Relaxed structures: CuSbSe2

Hydrostatic pressure was applied to CuSbSe2. The atoms and the lattice relaxed at each pressure.

CuSbSe2 (R3m), unstable to distortion according to a learned potential, relaxed in PBE (GPAW):
{"group": "R3m", "cell": {"a": 4.184, "c": 21.307}, "sites": [["Cu", "3a", 0, 0, 0.5113], ["Sb", "3a", 0, 0, 0.9877], ["Se", "3a", 0, 0, 0.3928], ["Se", "3a", 0, 0, 0.8582]]}

CuSbSe2 (R3m), at 0.5 GPa, relaxed in PBE (GPAW):
{"group": "R3m", "cell": {"a": 4.144, "c": 21.386}, "sites": [["Cu", "3a", 0, 0, 0.5112], ["Sb", "3a", 0, 0, 0.9873], ["Se", "3a", 0, 0, 0.3937], ["Se", "3a", 0, 0, 0.8579]]}

CuSbSe2 (R3m), at 1 GPa, relaxed in PBE (GPAW) (doubtful):
{"group": "R3m", "cell": {"a": 4.112, "c": 21.43}, "sites": [["Cu", "3a", 0, 0, 0.489], ["Sb", "3a", 0, 0, 0.013], ["Se", "3a", 0, 0, 0.1424], ["Se", "3a", 0, 0, 0.6057]]}

CuSbSe2 (R3m), at 2 GPa, relaxed in PBE (GPAW):
{"group": "R3m", "cell": {"a": 4.067, "c": 21.429}, "sites": [["Cu", "3a", 0, 0, 0.511], ["Sb", "3a", 0, 0, 0.9867], ["Se", "3a", 0, 0, 0.3951], ["Se", "3a", 0, 0, 0.8572]]}
